Relaxed structures: VMoN2

A uniaxial stress strained VMoN2 along [0001]. Positive strain is tensile. The atoms and the rest of the lattice relaxed, so that the only stress is the imposed one.

VMoN2 (P-3m1), +1% uniaxial strain along [0001], relaxed in r2SCAN (VASP):
{"group": "P-3m1", "cell": {"a": 2.798, "c": 5.523}, "sites": [["Mo", "1a", 0, 0, 0], ["N", "2d", "1/3", "2/3", 0.7333], ["V", "1b", 0, 0, 0.5]]}

VMoN2 (P-3m1), +1% uniaxial strain along [0001], relaxed in PBEsol (VASP):
{"group": "P-3m1", "cell": {"a": 2.775, "c": 5.5}, "sites": [["Mo", "1a", 0, 0, 0], ["N", "2d", "1/3", "2/3", 0.7355], ["V", "1b", 0, 0, 0.5]]}

VMoN2 (P-3m1), +2% uniaxial strain along [0001], relaxed in r2SCAN (VASP):
{"group": "P-3m1", "cell": {"a": 2.792, "c": 5.578}, "sites": [["Mo", "1a", 0, 0, 0], ["N", "2d", "1/3", "2/3", 0.7334], ["V", "1b", 0, 0, 0.5]]}

VMoN2 (P-3m1), +2% uniaxial strain along [0001], relaxed in PBEsol (VASP):
{"group": "P-3m1", "cell": {"a": 2.769, "c": 5.555}, "sites": [["Mo", "1a", 0, 0, 0], ["N", "2d", "1/3", "2/3", 0.7357], ["V", "1b", 0, 0, 0.5]]}

VMoN2 (P-3m1), +3% uniaxial strain along [0001], relaxed in r2SCAN (VASP):
{"group": "P-3m1", "cell": {"a": 2.786, "c": 5.632}, "sites": [["Mo", "1a", 0, 0, 0], ["N", "2d", "1/3", "2/3", 0.7334], ["V", "1b", 0, 0, 0.5]]}

VMoN2 (P-3m1), +3% uniaxial strain along [0001], relaxed in PBEsol (VASP):
{"group": "P-3m1", "cell": {"a": 2.763, "c": 5.609}, "sites": [["Mo", "1a", 0, 0, 0], ["N", "2d", "1/3", "2/3", 0.7358], ["V", "1b", 0, 0, 0.5]]}

VMoN2 (P-3m1), +3% uniaxial strain along [0001], other dimensions held, relaxed in r2SCAN (VASP):
{"group": "P-3m1", "cell": {"a": 2.805, "c": 5.632}, "sites": [["Mo", "1a", 0, 0, 0], ["N", "2d", "1/3", "2/3", 0.7335], ["V", "1b", 0, 0, 0.5]]}

VMoN2 (P-3m1), +3% uniaxial strain along [0001], other dimensions held, relaxed in PBEsol (VASP):
{"group": "P-3m1", "cell": {"a": 2.782, "c": 5.609}, "sites": [["Mo", "1a", 0, 0, 0], ["N", "2d", "1/3", "2/3", 0.736], ["V", "1b", 0, 0, 0.5]]}
